Relaxed structures: In5GaTe2Se4

One point defect at a time was put into In5GaTe2Se4: In vacancy (site 1 of 5); Ga-on-Te antisite (site 2 of 2); Se-on-Te antisite (site 2 of 2). The perfect cell has 36 atoms. Its lattice was held, and the atoms relaxed.

A neutral Ga-on-Te antisite (site 2 of 2) in In5GaTe2Se4 (P3m1), 36-atom cell, spin-polarized, relaxed in PBE+D3(BJ) (VASP):
36
Lattice="-6.1408 3.5454 0 0 7.0907 0 0 0 -25.0187" pbc="T T T"
In -2.064 3.547 -24.846
In -4.109 7.089 -24.846
In -0.018 7.089 -24.843
Ga -2.095 3.526 -22.209
Ga -4.142 7.072 -22.209
Ga -0.051 7.071 -22.206
Se -4.149 4.704 -21.183
Se -0.048 4.703 -21.18
Se -2.1 8.257 -21.18
Se -2.215 5.821 -18.381
Se -0.154 2.256 -18.207
Se -4.272 9.389 -18.207
In -0.221 4.66 -17.031
In -2.223 8.129 -17.031
In -4.199 4.676 -16.945
In -0.611 4.618 -14.221
In -2.455 7.812 -14.221
In -3.769 4.924 -14.148
Te -0.19 2.099 -12.869
Te -4.426 9.436 -12.869
Ga -1.617 6.166 -11.779
Te -1.881 3.668 -9.691
Te -3.912 7.187 -9.691
Te -5.967 3.655 -9.427
In -3.838 2.419 -8.053
In -5.973 6.117 -8.053
In -1.959 5.969 -8.018
In -3.92 2.421 -5.252
In -6.012 6.045 -5.252
In -1.954 5.972 -5.232
Se -6.005 3.633 -4.093
Se -1.921 3.625 -3.966
Se -3.969 7.174 -3.966
Se -4.112 4.726 -1.084
Se -0.013 4.73 -1.083
Se -2.059 8.273 -1.083

A neutral Se-on-Te antisite (site 2 of 2) in In5GaTe2Se4 (P3m1), 36-atom cell, relaxed in PBE+D3(BJ) (VASP):
{"group": "P31m", "cell": {"a": 7.091, "c": 25.019}, "sites": [["Ga", "3c", 0, 0.3333, 0.1126], ["In", "1a", 0, 0, 0.6791], ["In", "1a", 0, 0, 0.7904], ["In", "2b", "1/3", "2/3", 0.6779], ["In", "2b", "1/3", "2/3", 0.7894], ["In", "3c", 0, 0.3332, 0.0072], ["In", "3c", 0, 0.6696, 0.3216], ["In", "3c", 0, 0.6769, 0.4332], ["Se", "1a", 0, 0, 0.2701], ["Se", "1a", 0, 0, 0.4863], ["Se", "2b", "1/3", "2/3", 0.2722], ["Se", "3c", 0, 0.3343, 0.8398], ["Se", "3c", 0, 0.6665, 0.154], ["Se", "3c", 0, 0.6666, 0.9573], ["Te", "2b", "1/3", "2/3", 0.4928], ["Te", "3c", 0, 0.3313, 0.6172]]}
